Ta2MoFe (P4/mmm)

The starting structure is a calculated one from the Alexandria database (agm003178421).

Method
The geometry is from PBEsol (VASP, 450 eV cutoff) under symmetry constraints. Single-point runs followed with the hybrid HSE06 (our DFT code).

Computing times, on virtual CPUs of a shared AMD EPYC server
Method | k-points | One run
PBEsol (VASP) | 11×11×6 | not given
TM (VASP) | 11×11×6 | not given
r2SCAN (our DFT code) | 11×11×6 | 1.8 min on 1 CPU
HSE06 (our DFT code) | 10×10×6 | 56 s on 6 CPUs
HSE12s (our DFT code) | 10×10×6 | 78 s on 6 CPUs
RPA@PBEsol (VASP) | n/a | not given
PBEsol+DMFT (w2dynamics) | 12×12×6 | not given
One run is the wall time to compute the 4-atom cell from scratch, at fixed geometry with those k-points, plus any analysis of its bands, orbitals and charges, which differs between methods. The RPA's time for a cell covers about twenty starts of its program, on the primitive cell and several k-meshes, which count as one run. DMFT's k-points and times are for primitive cells, which can have fewer atoms, and one run covers its bands and all the iterations of its loop.

The anisotropy is the energy with the spins across an axis, as a mean over such directions, less that with them along it. Here that axis is the crystal's main axis of symmetry. It is the spin-orbit part alone, with no dipolar or shape energy, for a perfectly ordered crystal at 0 K, from the magnetic force theorem on a finer k-mesh than the one listed (in the first method, 21×21×11). In tests on 17 metals, PBEsol gave the measured sign for 16, but came within a factor of two for only 10. HSE06 tends to make a metal's bands too wide and its moments too large, so a GGA is often nearer to measurement. Bulk Ta2MoFe was computed with parallel spins. At its relaxed geometry under PBEsol, one antiparallel start ends within 15 meV per magnetic atom, so the true order is left open. The k-mesh alone can make changes of about 3% in the density of states, so its trend here is hardly resolved.

Structure
data_Ta2MoFe
_symmetry_space_group_name_H-M 'P4/mmm'
_symmetry_Int_Tables_number 123
_cell_length_a 3.132
_cell_length_b 3.132
_cell_length_c 6.17
_cell_angle_alpha 90
_cell_angle_beta 90
_cell_angle_gamma 90
loop_
_atom_site_label
_atom_site_fract_x
_atom_site_fract_y
_atom_site_fract_z
Fe1 0.5 0.5 0.5
Mo1 0.5 0.5 0
Ta1 0 0 0.2571

Properties
Method | Formation energy (eV/atom) | Spin moment per atom (μB) | Volume per atom (Å³) | Magnetocrystalline anisotropy (positive for an easy axis), in meV/atom
PBEsol | −0.164 | 0.12 | 15.14 | 0.129
HSE06 | n/a | 0.29 | n/a | n/a

It has no band gap in PBEsol, and the states at the Fermi level are mainly Fe d, Mo d and Ta d. It has none in HSE06 or HSE12s either. With levels on about a quarter more k-points along each axis than its usual fine mesh, PBEsol gives a magnetocrystalline anisotropy (positive for an easy axis) of 0.140 meV/atom. r2SCAN in our DFT code disagrees on the magnetocrystalline anisotropy (positive for an easy axis), giving 0.862 meV/atom. LDA in our DFT code disagrees on the magnetocrystalline anisotropy (positive for an easy axis), giving 0.036 meV/atom. Dynamical mean-field theory (PBEsol+DMFT in w2dynamics; U = 6.6 eV and J = 0.82 eV on Fe d; U = 3.2 eV and J = 0.53 eV on Mo d) describes the paramagnet at 600 K. Such results depend on U and J. The paramagnet is a Fermi liquid. It has a mass enhancement of 1.5 and no large unscreened d moment.

Stability
At 0 K, PBEsol in our DFT code finds no imaginary vibration at the zone centre. The RPA's numerical error is about 5 meV per atom in a crystal with a clear gap and 15 in one without (40 in a magnetic metal), or at times three times that, so it doesn't resolve smaller differences. Its formation energies count from magnetic elements whose own energies can be 0.1 to 0.2 eV per atom off. In RPA@PBEsol (VASP), at the PBEsol geometry and so with some strain energy, this crystal's formation energy from the elements is −0.146 eV/atom.